Relaxed structures: Pb2MgSeTe2

In Pb2MgSeTe2, one Pb atom in 8 (next to 6 Te) was replaced by Ag, In or Tl. All runs used one cell of 24 atoms, in which the atoms and the lattice relaxed.

Pb2MgSeTe2 (P3m1), relaxed in PBEsol (VASP):
{"group": "P3m1", "cell": {"a": 4.33, "c": 10.741}, "sites": [["Mg", "1a", 0, 0, 0.5177], ["Pb", "1b", "1/3", "2/3", 0.8125], ["Pb", "1c", "2/3", "1/3", 0.178], ["Se", "1c", "2/3", "1/3", 0.6394], ["Te", "1a", 0, 0, 0.9916], ["Te", "1b", "1/3", "2/3", 0.3609]]}

Ag substituting for Pb (next to 6 Te) in Pb2MgSeTe2 (P3m1), 1 in 8, relaxed in PBEsol (VASP):
{"group": "P3m1", "cell": {"a": 8.552, "c": 10.696}, "sites": [["Ag", "1a", 0, 0, 0.1876], ["Mg", "1c", "2/3", "1/3", 0.509], ["Mg", "3d", 0.1685, 0.337, 0.5172], ["Pb", "1b", "1/3", "2/3", 0.8345], ["Pb", "3d", 0.3314, 0.1657, 0.8109], ["Pb", "3d", 0.5013, 0.0027, 0.1776], ["Se", "1a", 0, 0, 0.6329], ["Se", "3d", 0.0023, 0.5012, 0.6372], ["Te", "1b", "1/3", "2/3", 0.3574], ["Te", "1c", "2/3", "1/3", 0.9876], ["Te", "3d", 0.1567, 0.3134, 0.0002], ["Te", "3d", 0.3212, 0.1606, 0.3539]]}

In substituting for Pb (next to 6 Te) in Pb2MgSeTe2 (P3m1), 1 in 8, spin-polarized, relaxed in PBEsol (VASP):
{"group": "P3m1", "cell": {"a": 8.622, "c": 10.728}, "sites": [["In", "1a", 0, 0, 0.1818], ["Mg", "1c", "2/3", "1/3", 0.5162], ["Mg", "3d", 0.1674, 0.3348, 0.5181], ["Pb", "1b", "1/3", "2/3", 0.8201], ["Pb", "3d", 0.3327, 0.1664, 0.8121], ["Pb", "3d", 0.5001, 0.0003, 0.1776], ["Se", "1a", 0, 0, 0.6377], ["Se", "3d", 0.0002, 0.5001, 0.6375], ["Te", "1b", "1/3", "2/3", 0.3598], ["Te", "1c", "2/3", "1/3", 0.9901], ["Te", "3d", 0.1631, 0.3263, 0.9951], ["Te", "3d", 0.3283, 0.1642, 0.3578]]}

Tl substituting for Pb (next to 6 Te) in Pb2MgSeTe2 (P3m1), 1 in 8, relaxed in PBEsol (VASP):
{"group": "P3m1", "cell": {"a": 8.615, "c": 10.797}, "sites": [["Mg", "1c", "2/3", "1/3", 0.5159], ["Mg", "3d", 0.1666, 0.3333, 0.5187], ["Pb", "1b", "1/3", "2/3", 0.8147], ["Pb", "3d", 0.3329, 0.1664, 0.8137], ["Pb", "3d", 0.5003, 0.0006, 0.1794], ["Se", "1a", 0, 0, 0.6381], ["Se", "3d", 0.5003, 0.0005, 0.6364], ["Te", "1b", "1/3", "2/3", 0.3599], ["Te", "1c", "2/3", "1/3", 0.9915], ["Te", "3d", 0.1674, 0.3349, 0.9902], ["Te", "3d", 0.3354, 0.1677, 0.3621], ["Tl", "1a", 0, 0, 0.1785]]}
